Computed properties of YAg2Al3 (P6/mmm)

YAg2Al3 was derived from YNi2Al3 (P6/mmm) by replacing Ni by Ag.

PBEsol: plane-wave DFT (GPAW), gave the structure
PET-OMat-S: machine-learned potential, relaxed for itself

Computing times, on virtual CPUs of a shared server
Method | k-points | One run
PBEsol (GPAW) | 4×4×7 | 5.1 min on 8 CPUs
PET-OMat-S | n/a | under 1 s on 1 CPU
One run is the wall time to compute the 18-atom cell from scratch, at fixed geometry with those k-points, plus any analysis of its bands, orbitals and charges, which differs between methods.

The density of states is a broadened average over interpolated bands, and can be 20% or more from the value at the Fermi level itself.

The crystal is hexagonal (P6/mmm). Its primitive cell in POSCAR format:
YAg2Al3
1.0
-8.2827 0 4.782
8.2827 0 4.782
0 4.2407 0
Al Ag Y
9 6 3
Direct
0 0.2844 0.5
0 0.5 0
0.5 0.5 0
0.5 0 0
0.7156 0 0.5
0.7156 0.7156 0.5
0.2844 0 0.5
0 0.7156 0.5
0.2844 0.2844 0.5
0.8096 0.1904 0
0.8096 0.6192 0
0.1904 0.8096 0
0.6192 0.8096 0
0.3808 0.1904 0
0.1904 0.3808 0
0.3333 0.6667 0.5
0.6667 0.3333 0.5
0 0 0

Formation energy (eV/atom): PBEsol gives −0.331, PET-OMat-S gives −0.299
Volume per atom (Å³): PBEsol gives 18.66, PET-OMat-S gives 19.28
Bulk modulus (GPa): PET-OMat-S gives 87
Density of states within 0.4 eV of E_F (states/eV per atom): PBEsol gives 0.40

It has no band gap in PBEsol.

At 0 K, PET-OMat-S finds no imaginary vibration in a supercell of 72 atoms.